Relaxed structures: In2GaAs2Sb

Shear strain was applied to In2GaAs2Sb between [1-100] and [0001]. The strain is the decrease of the right angle between them, in hundredths of a radian. Indices refer to the conventional cell of the ordered crystal (P3m1). Only the atoms relaxed in the strained cells.

In2GaAs2Sb (P3m1), +1.8% shear strain between [1-100] and [0001], relaxed in PBEsol (GPAW):
{"group": "Cm", "cell": {"a": 7.456, "b": 4.304, "c": 10.599, "beta": 91.03}, "sites": [["As", "2a", 0.1652, 0.5, 0.1002], ["As", "2a", 0.3344, 0, 0.3988], ["Ga", "2a", 0.1669, 0.5, 0.3332], ["In", "2a", 0.3339, 0, 0.6463], ["In", "2a", 0.497, 0.5, 0.0177], ["Sb", "2a", 0.0026, 0, 0.7537]]}

In2GaAs2Sb (P3m1), +3.6% shear strain between [1-100] and [0001], relaxed in PBEsol (GPAW):
{"group": "Cm", "cell": {"a": 7.456, "b": 4.304, "c": 10.601, "beta": 92.06}, "sites": [["As", "2a", 0.1638, 0.5, 0.1002], ["As", "2a", 0.3353, 0, 0.3988], ["Ga", "2a", 0.1671, 0.5, 0.3332], ["In", "2a", 0.3346, 0, 0.6463], ["In", "2a", 0.4941, 0.5, 0.0176], ["Sb", "2a", 0.0052, 0, 0.7539]]}

In2GaAs2Sb (P3m1), +5.4% shear strain between [1-100] and [0001], relaxed in PBEsol (GPAW):
{"group": "Cm", "cell": {"a": 7.458, "b": 4.304, "c": 10.603, "beta": 93.09}, "sites": [["As", "2a", 0.162, 0.5, 0.1001], ["As", "2a", 0.3364, 0, 0.3989], ["Ga", "2a", 0.1674, 0.5, 0.3332], ["In", "2a", 0.3354, 0, 0.6463], ["In", "2a", 0.4909, 0.5, 0.0175], ["Sb", "2a", 0.0079, 0, 0.7541]]}
